Relaxed structures: InGa3As2Sb2

One point defect at a time was put into InGa3As2Sb2: As vacancy (next to 3 Ga and 1 In); Ga interstitial. The perfect cell has 32 atoms. Its lattice was held, and the atoms relaxed.

A neutral As vacancy (next to 3 Ga and 1 In) in InGa3As2Sb2 (Pm), 32-atom cell, relaxed in PBE (VASP):
31
Lattice="4.9973 0 -7.0603 2.5017 8.6098 7.0598 2.5017 -8.6098 7.0598" pbc="T T T"
As 4.955 -0.053 -4.488
Ga 2.604 0.053 -3.467
Ga 6.169 -2.178 -3.445
As 6.285 -6.457 -0.918
As 6.286 -2.242 -0.885
Sb 2.676 0.337 -0.817
In 5.217 2.152 -0.176
In 3.746 -2.179 -0.051
Ga 7.062 -0.022 0.156
Ga 7.062 4.327 0.156
Sb 3.837 2.152 2.474
As 7.457 -4.252 2.572
Sb 3.699 -6.457 2.746
Sb 3.746 -2.201 2.767
As 7.409 -0.024 2.761
Ga 1.164 2.152 2.839
As 7.409 4.329 2.761
Sb 3.746 6.505 2.767
Ga 5.106 -4.358 3.593
Ga 8.671 -2.127 3.614
Ga 5.006 0.006 3.584
Ga 8.598 2.152 3.586
Ga 5.006 4.299 3.584
Sb 5.177 -4.641 6.243
As 8.788 -2.062 6.175
Sb 4.619 0.03 6.203
Sb 4.619 4.275 6.203
Ga 2.507 -8.552 6.999
Ga 2.507 -4.362 6.999
In 6.248 -2.126 7.009
In 6.275 2.152 7.022

A neutral Ga interstitial in InGa3As2Sb2 (Pm), 32-atom cell, relaxed in PBE (VASP):
33
Lattice="4.9973 0 -7.0603 2.5017 8.6098 7.0598 2.5017 -8.6098 7.0598" pbc="T T T"
Ga 4.971 0.02 -6.985
As 4.994 0.008 -4.401
Ga 2.608 0.023 -3.584
Ga 6.13 -2.152 -3.511
Ga 6.12 2.162 -3.505
Sb 2.433 0.014 -0.958
As 6.309 2.254 -0.953
As 6.333 -2.152 -0.949
As 6.529 6.457 -0.883
Ga 7.307 -4.427 -0.009
In 3.866 -2.152 -0.023
Ga 7.307 0.123 -0.009
In 3.863 2.167 0.007
Ga 7.473 4.285 0.074
As 7.462 -4.319 2.66
Sb 3.713 -2.152 2.741
As 7.462 0.014 2.66
As 7.496 4.297 2.659
Sb 3.762 6.457 2.728
Sb 3.716 -6.452 2.769
Sb 3.716 2.147 2.769
Ga 5.075 -4.292 3.484
Ga 5.075 -0.013 3.484
Ga 5.11 4.282 3.476
Ga 8.622 2.143 3.555
Ga 8.655 -2.152 3.651
Sb 4.889 -4.297 6.12
Sb 4.889 -0.008 6.12
As 8.81 2.051 6.107
Sb 4.935 4.291 6.102
In 6.563 -2.152 6.964
In 6.365 2.138 7.067
Ga 3.752 -2.152 7.905
